Relaxed structures: Rb2CaZn2Se4

One point defect at a time was put into Rb2CaZn2Se4: Ca vacancy; Zn interstitial. The perfect cell has 36 atoms. Its lattice was held, and the atoms relaxed.

Rb2CaZn2Se4 (C2/m), relaxed in r2SCAN:
{"group": "C2/m", "cell": {"a": 15.909, "b": 4.16, "c": 8.12, "beta": 109.28}, "sites": [["Ca", "2a", 0, 0, 0], ["Rb", "4i", 0.1264, 0, 0.5451], ["Se", "4i", 0.0241, 0.5, 0.7669], ["Se", "4i", 0.206, 0, 0.1651], ["Zn", "4i", 0.1712, 0.5, 0.9745]]}

A neutral Ca vacancy in Rb2CaZn2Se4 (C2/m), 36-atom cell, spin-polarized, relaxed in r2SCAN:
{"group": "P-1", "cell": {"a": 9.533, "b": 10.11, "c": 11.625, "alpha": 74.92, "beta": 75.74, "gamma": 72.51}, "sites": [["Ca", "1h", 0.5, 0.5, 0.5], ["Ca", "2i", 0.2491, 0.7511, 0.7495], ["Rb", "2i", 0.1203, 0.1396, 0.4263], ["Rb", "2i", 0.1275, 0.615, 0.3209], ["Rb", "2i", 0.3585, 0.8911, 0.1708], ["Rb", "2i", 0.3797, 0.3635, 0.0728], ["Se", "2i", 0.016, 0.5739, 0.8224], ["Se", "2i", 0.0282, 0.0206, 0.7447], ["Se", "2i", 0.2179, 0.7344, 0.0074], ["Se", "2i", 0.2461, 0.181, 0.9261], ["Se", "2i", 0.266, 0.3251, 0.5743], ["Se", "2i", 0.2746, 0.774, 0.489], ["Se", "2i", 0.4797, 0.4841, 0.7581], ["Se", "2i", 0.4864, 0.9245, 0.6783], ["Zn", "2i", 0.0017, 0.6584, 0.0139], ["Zn", "2i", 0.2395, 0.0991, 0.7454], ["Zn", "2i", 0.2666, 0.3975, 0.7691], ["Zn", "2i", 0.4919, 0.8526, 0.4817]]}

A neutral Ca vacancy in Rb2CaZn2Se4 (C2/m), 36-atom cell, spin-polarized, relaxed in PBEsol:
{"group": "P-1", "cell": {"a": 9.43, "b": 9.987, "c": 11.49, "alpha": 74.74, "beta": 75.72, "gamma": 72.5}, "sites": [["Ca", "1h", 0.5, 0.5, 0.5], ["Ca", "2i", 0.2485, 0.7515, 0.7501], ["Rb", "2i", 0.1213, 0.1387, 0.4274], ["Rb", "2i", 0.126, 0.6159, 0.3197], ["Rb", "2i", 0.3608, 0.8901, 0.1717], ["Rb", "2i", 0.378, 0.3647, 0.0714], ["Se", "2i", 0.0156, 0.575, 0.8213], ["Se", "2i", 0.0246, 0.0202, 0.7448], ["Se", "2i", 0.2206, 0.7356, 0.008], ["Se", "2i", 0.2459, 0.1792, 0.9272], ["Se", "2i", 0.2651, 0.3267, 0.5731], ["Se", "2i", 0.2724, 0.7734, 0.4888], ["Se", "2i", 0.4824, 0.4848, 0.7581], ["Se", "2i", 0.487, 0.9232, 0.6796], ["Zn", "2i", 0.0034, 0.6585, 0.0139], ["Zn", "2i", 0.2383, 0.0987, 0.7448], ["Zn", "2i", 0.2671, 0.3979, 0.7689], ["Zn", "2i", 0.4916, 0.8521, 0.4824]]}

A neutral Zn interstitial in Rb2CaZn2Se4 (C2/m), 36-atom cell, relaxed in r2SCAN:
37
Lattice="5.2897 2.0798 7.6531 -7.9547 6.2395 0.0171 -2.665 -8.3193 7.6702" pbc="T T T"
Ca -0.018 -0.004 0.036
Zn -2.795 2.068 0.207
Se -1.003 2.099 1.818
Rb -3.227 0.01 3.482
Rb -3.249 4.181 3.499
Rb -7.399 2.079 4.201
Rb 0.461 -0.144 4.378
Se -1.721 -2.099 5.894
Se -9.609 -0.008 5.911
Se -1.682 2.086 5.912
Se -5.463 -4.178 6.383
Se -5.455 0 6.373
Se -5.467 4.185 6.403
Se 2.454 2.07 6.456
Zn 0.132 -2.057 7.419
Zn -7.754 -0.005 7.397
Zn 0.125 2.081 7.488
Ca -2.658 -4.164 7.679
Ca -2.651 0 7.693
Ca -2.66 4.168 7.7
Zn -5.4 -2.1 7.827
Zn -5.4 2.099 7.828
Zn 2.513 0.012 7.894
Se 0.222 -4.118 8.839
Se -7.727 -2.123 8.865
Se 0.167 -0.015 8.93
Se 0.163 4.173 8.934
Se -3.658 -2.088 9.462
Se 4.294 -0.008 9.488
Se -3.66 2.079 9.468
Zn -0.93 -6.237 10.277
Rb 2.05 -2.11 11.143
Rb -5.772 0 11.233
Rb -2.079 -0.002 11.845
Rb -2.215 -4.01 12.035
Se -4.373 -2.058 13.585
Zn -2.521 -2.102 15.1

A neutral Zn interstitial in Rb2CaZn2Se4 (C2/m), 36-atom cell, relaxed in PBEsol:
37
Lattice="5.2312 2.0576 7.5714 -7.8506 6.1729 0.0058 -2.6194 -8.2305 7.5772" pbc="T T T"
Ca -0.014 -0.005 0.034
Zn -2.753 2.044 0.187
Se -0.977 2.073 1.819
Rb -3.182 0.007 3.423
Rb -3.197 4.131 3.441
Rb -7.297 2.058 4.158
Rb 0.465 -0.141 4.341
Se -1.708 -2.077 5.803
Se -9.482 -0.006 5.815
Se -1.668 2.063 5.817
Se -5.366 -4.13 6.279
Se -5.367 0.001 6.283
Se 2.44 2.045 6.34
Se -5.374 4.138 6.3
Zn 0.136 -2.033 7.332
Zn -7.648 -0.005 7.323
Zn 0.13 2.059 7.396
Ca -2.611 -4.119 7.59
Ca -2.605 0.001 7.604
Ca -2.614 4.123 7.607
Zn -5.312 -2.077 7.73
Zn -5.314 2.077 7.731
Zn 2.498 0.013 7.793
Se 0.219 -4.067 8.771
Se -7.625 -2.107 8.784
Se 0.171 -0.011 8.839
Se 0.165 4.125 8.844
Se -3.585 -2.067 9.374
Se 4.261 -0.004 9.402
Se -3.587 2.059 9.379
Zn -0.93 -6.174 10.133
Rb 2.045 -2.081 11.003
Rb -5.689 0.002 11.083
Rb -2.038 0 11.723
Rb -2.159 -3.97 11.906
Se -4.309 -2.036 13.397
Zn -2.466 -2.082 14.918
